Computed properties of HgInNO (Pmc21)

HgInNO was built from ZnInNO (Pmc21) by replacing Zn by Mg, then replacing Mg by Hg.

Structure relaxed by r2SCAN in our DFT code. Relaxed separately: the hybrid HSE06 (our DFT code), PBEsol (our DFT code) and the machine-learned potential MACE-MPA-0.

Computing times, on virtual CPUs of a shared AMD EPYC server
Method | k-points | One run
r2SCAN (our DFT code) | 11×6×7 | 2.5 min on 1 CPU
r2SCAN (VASP) | 11×6×7 | not given
PBEsol (our DFT code) | 11×6×7 | 94 s on 1 CPU
r2SCAN+rVV10 (our DFT code) | 11×6×7 | 2.6 min on 2 CPUs
TASK (VASP) | 11×6×7 | not given
r2SCANh (our DFT code) | 5×3×3 | 1.9 min on 1 CPU
HSE06 (our DFT code) | 10×6×7 | 89 s on 8 CPUs
MACE-MPA-0 | n/a | under 1 s on 1 CPU
One run is the wall time to compute the 8-atom cell from scratch, at fixed geometry with those k-points, plus any analysis of its bands, orbitals and charges, which differs between methods. Semilocal runs correct the energies, forces and stresses of r2SCANh (our DFT code) for a coarse k-mesh, and a single run's time leaves them out.

The crystal is orthorhombic, Pmc21 (No. 26), with a = 3.759 Å, b = 6.093 Å, c = 5.829 Å. Its sites are N 2b (1/2, 0.664, 0.380); O 2a (0, 0.198, 0.418); Hg 2a (0, 0.191, 0.983); In 2b (1/2, 0.664, 0.013). In has 2 N at 2.14 and 2 O at 2.13 Å; Hg has 2 N at 2.16 and 2 O at 2.40 to 2.53 Å.

At 0 K, r2SCAN finds no imaginary vibration at the zone centre.

Property | r2SCAN | HSE06 | PBEsol | MACE-MPA-0
Formation energy (eV/atom) | −0.209 | −0.068 | −0.155 | n/a
Volume per atom (Å³) | 16.69 | 16.65 | 16.48 | 17.34
Bulk modulus (GPa) | n/a | n/a | n/a | 83
Highest TO phonon at Γ (cm⁻¹) | 561 | n/a | 545 | 510

It has no band gap in r2SCAN. It has none in HSE06 either.